Relaxed structures: Cu2ZnSnS3Se

A uniaxial stress strained Cu2ZnSnS3Se along [010]. Positive strain is tensile. Indices refer to the conventional cell of the ordered crystal (P1). On the tetragonal axes of the simpler crystal in which S and Se aren't told apart, [010] is of the type <100>. The atoms and the rest of the lattice relaxed, so that the only stress is the imposed one.

Cu2ZnSnS3Se (P1), +1.2% uniaxial strain along [010], relaxed in r2SCAN (VASP):
8
Lattice="-5.5533 0.001 0.0001 -0.0139 5.4533 0.0027 2.7912 -2.7268 -5.4573" pbc="T T T"
Sn -0.019 0.038 -5.448
Cu -2.703 2.664 -5.366
S -1.444 -1.387 -4.042
S 1.447 1.416 -4.042
Cu -2.858 -0.058 -2.808
Zn 0.035 2.79 -2.753
Se -1.337 1.258 -1.419
S -4.219 4.188 -1.396

Cu2ZnSnS3Se (P1), +1.2% uniaxial strain along [010], relaxed in PBEsol (VASP):
8
Lattice="-5.5129 -0.0002 -0.0001 -0.0126 5.4176 0.0043 2.7701 -2.71 -5.4293" pbc="T T T"
Sn -0.019 0.039 -5.417
Cu -2.681 2.649 -5.341
S -1.454 -1.388 -4.013
S 1.461 1.415 -4.013
Cu -2.838 -0.062 -2.791
Zn 0.036 2.769 -2.737
Se -1.321 1.226 -1.42
S -4.199 4.18 -1.396

Cu2ZnSnS3Se (P1), +2.4% uniaxial strain along [010], relaxed in r2SCAN (VASP):
8
Lattice="-5.6192 0.001 -0.0005 -0.014 5.4288 0.0027 2.8237 -2.7145 -5.4328" pbc="T T T"
Sn -0.02 0.038 -5.425
Cu -2.737 2.651 -5.341
S -1.457 -1.382 -4.023
S 1.46 1.411 -4.024
Cu -2.891 -0.056 -2.8
Zn 0.036 2.778 -2.737
Se -1.355 1.25 -1.414
S -4.266 4.171 -1.39

Cu2ZnSnS3Se (P1), +2.4% uniaxial strain along [010], relaxed in PBEsol (VASP):
8
Lattice="-5.5783 -0.0008 -0.0006 -0.0122 5.3926 0.0044 2.8021 -2.6973 -5.4046" pbc="T T T"
Sn -0.02 0.04 -5.394
Cu -2.713 2.637 -5.315
S -1.467 -1.383 -3.994
S 1.475 1.411 -3.995
Cu -2.872 -0.063 -2.783
Zn 0.036 2.755 -2.721
Se -1.34 1.218 -1.414
S -4.246 4.162 -1.391

Cu2ZnSnS3Se (P1), +3.6% uniaxial strain along [010], relaxed in r2SCAN (VASP):
8
Lattice="-5.685 0.0005 -0.0007 -0.0137 5.4051 0.0031 2.8563 -2.7029 -5.409" pbc="T T T"
Sn -0.021 0.038 -5.402
Cu -2.77 2.639 -5.317
S -1.469 -1.377 -4.005
S 1.472 1.406 -4.006
Cu -2.924 -0.056 -2.792
Zn 0.036 2.764 -2.72
Se -1.374 1.243 -1.408
S -4.314 4.154 -1.385

Cu2ZnSnS3Se (P1), +3.6% uniaxial strain along [010], relaxed in PBEsol (VASP):
8
Lattice="-5.6436 -0.0014 -0.0014 -0.0118 5.3682 0.0046 2.8339 -2.685 -5.38" pbc="T T T"
Sn -0.021 0.039 -5.371
Cu -2.745 2.625 -5.29
S -1.48 -1.378 -3.974
S 1.487 1.407 -3.977
Cu -2.905 -0.063 -2.776
Zn 0.036 2.742 -2.704
Se -1.358 1.209 -1.408
S -4.294 4.145 -1.385

Cu2ZnSnS3Se (P1), +3.6% uniaxial strain along [010], other dimensions held, relaxed in r2SCAN (VASP):
8
Lattice="-5.685 0.0004 0.0013 -0.0137 5.4803 0.0033 2.8583 -2.7406 -5.4845" pbc="T T T"
Sn -0.019 0.04 -5.474
Cu -2.767 2.679 -5.391
S -1.465 -1.392 -4.063
S 1.474 1.422 -4.065
Cu -2.924 -0.062 -2.826
Zn 0.037 2.799 -2.758
Se -1.378 1.27 -1.424
S -4.312 4.205 -1.4

Cu2ZnSnS3Se (P1), +3.6% uniaxial strain along [010], other dimensions held, relaxed in PBEsol (VASP):
8
Lattice="-5.6436 0.0001 0.0003 -0.0132 5.4428 0.004 2.8363 -2.7224 -5.454" pbc="T T T"
Sn -0.02 0.04 -5.442
Cu -2.746 2.661 -5.364
S -1.48 -1.394 -4.032
S 1.489 1.42 -4.034
Cu -2.903 -0.061 -2.808
Zn 0.037 2.78 -2.745
Se -1.359 1.235 -1.424
S -4.292 4.199 -1.401
